Relaxed structures: MgCd5Te6

In MgCd5Te6, every Mg atom was replaced by Be or Zn. Each began in the structure of MgCd5Te6, and the atoms and the lattice relaxed within its symmetry.

MgCd5Te6 (R3), relaxed in AM05 (SIESTA):
{"group": "R3", "cell": {"a": 7.992, "c": 22.624}, "sites": [["Cd", "3a", 0, 0, 0.6667], ["Cd", "3a", 0, 0, 0.9996], ["Cd", "9b", 0.0005, 0.6668, 0.1669], ["Mg", "3a", 0, 0, 0.3334], ["Te", "3a", 0, 0, 0.125], ["Te", "3a", 0, 0, 0.4579], ["Te", "3a", 0, 0, 0.792], ["Te", "9b", 0.0003, 0.6684, 0.2921]]}

BeCd5Te6 (R3), relaxed in PBEsol (our DFT code):
{"group": "R3", "cell": {"a": 7.736, "c": 22.029}, "sites": [["Be", "3a", 0, 0, 0.3328], ["Cd", "3a", 0, 0, 0.6722], ["Cd", "3a", 0, 0, 0.9924], ["Cd", "9b", 0.0139, 0.6779, 0.1681], ["Te", "3a", 0, 0, 0.1194], ["Te", "3a", 0, 0, 0.4459], ["Te", "3a", 0, 0, 0.7989], ["Te", "9b", 0.008, 0.7031, 0.2953]]}

ZnCd5Te6 (R3), relaxed in AM05 (SIESTA):
{"group": "R3", "cell": {"a": 7.915, "c": 22.45}, "sites": [["Cd", "3a", 0, 0, 0.6689], ["Cd", "3a", 0, 0, 0.9969], ["Cd", "9b", 0.0055, 0.6711, 0.1673], ["Te", "3a", 0, 0, 0.1228], ["Te", "3a", 0, 0, 0.4532], ["Te", "3a", 0, 0, 0.7946], ["Te", "9b", 0.0033, 0.6825, 0.2934], ["Zn", "3a", 0, 0, 0.3333]]}
